Relaxed structures: ZrTa3C3Si

In ZrTa3C3Si, every Zr atom was replaced by Ti, V or Hf. Each began in the structure of ZrTa3C3Si, and the atoms and the lattice relaxed within its symmetry.

ZrTa3C3Si (R3m), unstable to distortion according to a learned potential, relaxed in PBEsol:
{"group": "R3m", "cell": {"a": 3.149, "c": 35.776}, "sites": [["C", "3a", 0, 0, 0.122], ["C", "3a", 0, 0, 0.3839], ["C", "3a", 0, 0, 0.8683], ["Si", "3a", 0, 0, 0.6255], ["Ta", "3a", 0, 0, 0.0182], ["Ta", "3a", 0, 0, 0.234], ["Ta", "3a", 0, 0, 0.7534], ["Zr", "3a", 0, 0, 0.4948]]}

TiTa3C3Si (R3m), unstable to distortion according to a learned potential, relaxed in PBEsol:
{"group": "R3m", "cell": {"a": 3.076, "c": 35.419}, "sites": [["C", "3a", 0, 0, 0.1366], ["C", "3a", 0, 0, 0.614], ["C", "3a", 0, 0, 0.8739], ["Si", "3a", 0, 0, 0.3759], ["Ta", "3a", 0, 0, 0.2437], ["Ta", "3a", 0, 0, 0.7692], ["Ta", "3a", 0, 0, 0.9814], ["Ti", "3a", 0, 0, 0.5052]]}

VTa3C3Si (R3m), unstable to distortion according to a learned potential, relaxed in PBEsol:
{"group": "R3m", "cell": {"a": 3.058, "c": 35.057}, "sites": [["C", "3a", 0, 0, 0.1282], ["C", "3a", 0, 0, 0.387], ["C", "3a", 0, 0, 0.8615], ["Si", "3a", 0, 0, 0.6236], ["Ta", "3a", 0, 0, 0.0187], ["Ta", "3a", 0, 0, 0.2284], ["Ta", "3a", 0, 0, 0.7574], ["V", "3a", 0, 0, 0.4953]]}

HfTa3C3Si (R3m), unstable to distortion according to a learned potential, relaxed in PBEsol:
{"group": "R3m", "cell": {"a": 3.137, "c": 35.719}, "sites": [["C", "3a", 0, 0, 0.1329], ["C", "3a", 0, 0, 0.6157], ["C", "3a", 0, 0, 0.8771], ["Hf", "3a", 0, 0, 0.5052], ["Si", "3a", 0, 0, 0.3748], ["Ta", "3a", 0, 0, 0.2463], ["Ta", "3a", 0, 0, 0.7664], ["Ta", "3a", 0, 0, 0.9816]]}

VTa3C3Si (R3m), held on the lattice of ZrTa3C3Si, relaxed in r2SCAN:
{"group": "R3m", "cell": {"a": 3.174, "c": 35.847}, "sites": [["C", "3a", 0, 0, 0.1379], ["C", "3a", 0, 0, 0.6126], ["C", "3a", 0, 0, 0.8727], ["Si", "3a", 0, 0, 0.376], ["Ta", "3a", 0, 0, 0.2424], ["Ta", "3a", 0, 0, 0.7732], ["Ta", "3a", 0, 0, 0.98], ["V", "3a", 0, 0, 0.5051]]}

VTa3C3Si (R3m), held on the lattice of ZrTa3C3Si, relaxed in PBEsol:
{"group": "R3m", "cell": {"a": 3.149, "c": 35.775}, "sites": [["C", "3a", 0, 0, 0.1277], ["C", "3a", 0, 0, 0.3876], ["C", "3a", 0, 0, 0.8614], ["Si", "3a", 0, 0, 0.6239], ["Ta", "3a", 0, 0, 0.0203], ["Ta", "3a", 0, 0, 0.2267], ["Ta", "3a", 0, 0, 0.7576], ["V", "3a", 0, 0, 0.4949]]}
